Relaxed structures: RhAu2Zn3

One point defect at a time was put into RhAu2Zn3: Zn vacancy (14-fold site); Au-on-Rh antisite; Zn-on-Au antisite. The perfect cell has 24 atoms. Its lattice was held, and the atoms relaxed.

A neutral Zn vacancy (14-fold site) in RhAu2Zn3 (P4/mmm), 24-atom cell, relaxed in r2SCAN (VASP):
{"group": "I4/mmm", "cell": {"a": 6.06, "c": 19.437}, "sites": [["Au", "16m", 0.2471, 0.2471, 0.4142], ["Rh", "8f", 0.25, 0.25, 0.25], ["Zn", "2a", 0, 0, 0], ["Zn", "4c", 0, 0.5, 0], ["Zn", "4e", 0, 0, 0.175], ["Zn", "4e", 0, 0, 0.3254], ["Zn", "8g", 0, 0.5, 0.1749]]}

A neutral Zn vacancy (14-fold site) in RhAu2Zn3 (P4/mmm), 24-atom cell, relaxed in PBEsol (VASP):
{"group": "I4/mmm", "cell": {"a": 6.01, "c": 19.382}, "sites": [["Au", "16m", 0.2468, 0.2468, 0.0856], ["Rh", "8f", 0.25, 0.25, 0.25], ["Zn", "2b", 0, 0, 0.5], ["Zn", "4c", 0, 0.5, 0], ["Zn", "4e", 0, 0, 0.1741], ["Zn", "4e", 0, 0, 0.3258], ["Zn", "8g", 0, 0.5, 0.1743]]}

A neutral Au-on-Rh antisite in RhAu2Zn3 (P4/mmm), 24-atom cell, relaxed in r2SCAN (VASP):
{"group": "I4/mmm", "cell": {"a": 6.06, "c": 19.437}, "sites": [["Au", "2a", 0, 0, 0], ["Au", "4e", 0, 0, 0.1629], ["Au", "4e", 0, 0, 0.3342], ["Au", "8g", 0, 0.5, 0.1614], ["Rh", "2b", 0, 0, 0.5], ["Rh", "4c", 0, 0.5, 0], ["Zn", "8f", 0.25, 0.25, 0.25], ["Zn", "16m", 0.2432, 0.2432, 0.4235]]}

A neutral Au-on-Rh antisite in RhAu2Zn3 (P4/mmm), 24-atom cell, relaxed in PBEsol (VASP):
{"group": "I4/mmm", "cell": {"a": 6.01, "c": 19.382}, "sites": [["Au", "2a", 0, 0, 0], ["Au", "4e", 0, 0, 0.1627], ["Au", "4e", 0, 0, 0.3343], ["Au", "8g", 0, 0.5, 0.1617], ["Rh", "2b", 0, 0, 0.5], ["Rh", "4c", 0, 0.5, 0], ["Zn", "8f", 0.25, 0.25, 0.25], ["Zn", "16m", 0.2437, 0.2437, 0.423]]}

A neutral Zn-on-Au antisite in RhAu2Zn3 (P4/mmm), 24-atom cell, relaxed in r2SCAN (VASP):
{"group": "I4mm", "cell": {"a": 6.06, "c": 19.437}, "sites": [["Au", "2a", 0, 0, 0.3433], ["Au", "2a", 0, 0, 0.6692], ["Au", "2a", 0, 0, 0.8298], ["Au", "4b", 0, 0.5, 0.1615], ["Au", "4b", 0, 0.5, 0.3393], ["Rh", "2a", 0, 0, 0.0099], ["Rh", "2a", 0, 0, 0.4947], ["Rh", "4b", 0, 0.5, 0.0004], ["Zn", "2a", 0, 0, 0.1507], ["Zn", "8c", 0.2353, 0.2353, 0.2487], ["Zn", "8c", 0.239, 0.239, 0.5748], ["Zn", "8c", 0.2395, 0.2395, 0.9265]]}

A neutral Zn-on-Au antisite in RhAu2Zn3 (P4/mmm), 24-atom cell, relaxed in PBEsol (VASP):
{"group": "I4mm", "cell": {"a": 6.01, "c": 19.382}, "sites": [["Au", "2a", 0, 0, 0.3439], ["Au", "2a", 0, 0, 0.6701], ["Au", "2a", 0, 0, 0.8294], ["Au", "4b", 0, 0.5, 0.1615], ["Au", "4b", 0, 0.5, 0.3391], ["Rh", "2a", 0, 0, 0.0102], ["Rh", "2a", 0, 0, 0.4938], ["Rh", "4b", 0, 0.5, 0.0004], ["Zn", "2a", 0, 0, 0.1509], ["Zn", "8c", 0.2348, 0.2348, 0.2489], ["Zn", "8c", 0.238, 0.238, 0.5752], ["Zn", "8c", 0.2385, 0.2385, 0.9258]]}
